Relaxed structures: MgSc4RuGa2

One point defect at a time was put into MgSc4RuGa2: Sc vacancy (14-fold site); Ga-on-Ru antisite. The perfect cell has 32 atoms. Its lattice was held, and the atoms relaxed.

MgSc4RuGa2 (R-3m), relaxed in r2SCAN:
{"group": "R-3m", "cell": {"a": 4.74, "c": 23.146}, "sites": [["Ga", "6c", 0, 0, 0.2574], ["Mg", "3a", 0, 0, 0], ["Ru", "3b", 0, 0, 0.5], ["Sc", "6c", 0, 0, 0.1319], ["Sc", "6c", 0, 0, 0.385]]}

MgSc4RuGa2 (R-3m), relaxed in PBEsol:
{"group": "R-3m", "cell": {"a": 4.7, "c": 22.951}, "sites": [["Ga", "6c", 0, 0, 0.2572], ["Mg", "3a", 0, 0, 0], ["Ru", "3b", 0, 0, 0.5], ["Sc", "6c", 0, 0, 0.1317], ["Sc", "6c", 0, 0, 0.3849]]}

MgSc4RuGa2 (R-3m), relaxed in r2SCAN+rVV10:
{"group": "R-3m", "cell": {"a": 4.725, "c": 23.079}, "sites": [["Ga", "6c", 0, 0, 0.2572], ["Mg", "3a", 0, 0, 0], ["Ru", "3b", 0, 0, 0.5], ["Sc", "6c", 0, 0, 0.1318], ["Sc", "6c", 0, 0, 0.3847]]}

A neutral Sc vacancy (14-fold site) in MgSc4RuGa2 (R-3m), 32-atom cell, relaxed in r2SCAN:
{"group": "R3m", "cell": {"a": 9.48, "c": 23.146}, "sites": [["Ga", "3a", 0, 0, 0.246], ["Ga", "3a", 0, 0, 0.7619], ["Ga", "9b", 0.0069, 0.5034, 0.7552], ["Ga", "9b", 0.1673, 0.3347, 0.5722], ["Mg", "3a", 0, 0, 0.5117], ["Mg", "9b", 0.0031, 0.5016, 0.4979], ["Ru", "3a", 0, 0, 0.0014], ["Ru", "9b", 0.0214, 0.5107, 0.0019], ["Sc", "3a", 0, 0, 0.1151], ["Sc", "3a", 0, 0, 0.3716], ["Sc", "3a", 0, 0, 0.8885], ["Sc", "9b", 0.0006, 0.5003, 0.6319], ["Sc", "9b", 0.0007, 0.5004, 0.8872], ["Sc", "9b", 0.0072, 0.5036, 0.1161], ["Sc", "9b", 0.0292, 0.5146, 0.3616]]}

A neutral Sc vacancy (14-fold site) in MgSc4RuGa2 (R-3m), 32-atom cell, relaxed in PBEsol:
{"group": "R3m", "cell": {"a": 9.4, "c": 22.951}, "sites": [["Ga", "3a", 0, 0, 0.2469], ["Ga", "3a", 0, 0, 0.7622], ["Ga", "9b", 0.0079, 0.5039, 0.7547], ["Ga", "9b", 0.1668, 0.3337, 0.5724], ["Mg", "3a", 0, 0, 0.5127], ["Mg", "9b", 0.0044, 0.5022, 0.4977], ["Ru", "3a", 0, 0, 0.0024], ["Ru", "9b", 0.0216, 0.5108, 0.0015], ["Sc", "3a", 0, 0, 0.1163], ["Sc", "3a", 0, 0, 0.3721], ["Sc", "3a", 0, 0, 0.8895], ["Sc", "9b", 0.0004, 0.5002, 0.6317], ["Sc", "9b", 0.0019, 0.501, 0.8865], ["Sc", "9b", 0.008, 0.504, 0.1159], ["Sc", "9b", 0.0293, 0.5147, 0.3617]]}

A neutral Sc vacancy (14-fold site) in MgSc4RuGa2 (R-3m), 32-atom cell, relaxed in r2SCAN+rVV10:
{"group": "R3m", "cell": {"a": 9.451, "c": 23.079}, "sites": [["Ga", "3a", 0, 0, 0.2461], ["Ga", "3a", 0, 0, 0.7614], ["Ga", "9b", 0.0069, 0.5035, 0.755], ["Ga", "9b", 0.1672, 0.3344, 0.5726], ["Mg", "3a", 0, 0, 0.512], ["Mg", "9b", 0.0029, 0.5015, 0.4979], ["Ru", "3a", 0, 0, 0.0013], ["Ru", "9b", 0.0207, 0.5104, 0.0018], ["Sc", "3a", 0, 0, 0.1153], ["Sc", "3a", 0, 0, 0.3717], ["Sc", "3a", 0, 0, 0.8881], ["Sc", "9b", 0.0004, 0.5002, 0.6317], ["Sc", "9b", 0.0009, 0.5004, 0.8869], ["Sc", "9b", 0.0074, 0.5037, 0.1163], ["Sc", "9b", 0.0284, 0.5142, 0.3619]]}

A neutral Ga-on-Ru antisite in MgSc4RuGa2 (R-3m), 32-atom cell, relaxed in r2SCAN:
{"group": "R-3m", "cell": {"a": 9.48, "c": 23.146}, "sites": [["Ga", "3a", 0, 0, 0], ["Ga", "6c", 0, 0, 0.2437], ["Ga", "18h", 0.0011, 0.5006, 0.7584], ["Mg", "3b", 0, 0, 0.5], ["Mg", "9d", 0, 0.5, 0.5], ["Ru", "9e", 0, 0.5, 0], ["Sc", "6c", 0, 0, 0.1193], ["Sc", "6c", 0, 0, 0.3695], ["Sc", "18h", 0.0017, 0.5009, 0.1148], ["Sc", "18h", 0.0068, 0.5034, 0.3678]]}

A neutral Ga-on-Ru antisite in MgSc4RuGa2 (R-3m), 32-atom cell, relaxed in PBEsol:
{"group": "R-3m", "cell": {"a": 9.4, "c": 22.951}, "sites": [["Ga", "3a", 0, 0, 0], ["Ga", "6c", 0, 0, 0.2438], ["Ga", "18h", 0.0017, 0.5009, 0.758], ["Mg", "3b", 0, 0, 0.5], ["Mg", "9d", 0, 0.5, 0.5], ["Ru", "9e", 0, 0.5, 0], ["Sc", "6c", 0, 0, 0.1194], ["Sc", "6c", 0, 0, 0.3696], ["Sc", "18h", 0.0019, 0.501, 0.115], ["Sc", "18h", 0.0069, 0.5035, 0.3681]]}

A neutral Ga-on-Ru antisite in MgSc4RuGa2 (R-3m), 32-atom cell, relaxed in r2SCAN+rVV10:
{"group": "R-3m", "cell": {"a": 9.451, "c": 23.079}, "sites": [["Ga", "3a", 0, 0, 0], ["Ga", "6c", 0, 0, 0.2438], ["Ga", "18h", 0.0009, 0.5005, 0.7582], ["Mg", "3b", 0, 0, 0.5], ["Mg", "9d", 0, 0.5, 0.5], ["Ru", "9e", 0, 0.5, 0], ["Sc", "6c", 0, 0, 0.1193], ["Sc", "6c", 0, 0, 0.3696], ["Sc", "18h", 0.0018, 0.5009, 0.1151], ["Sc", "18h", 0.0064, 0.5032, 0.368]]}
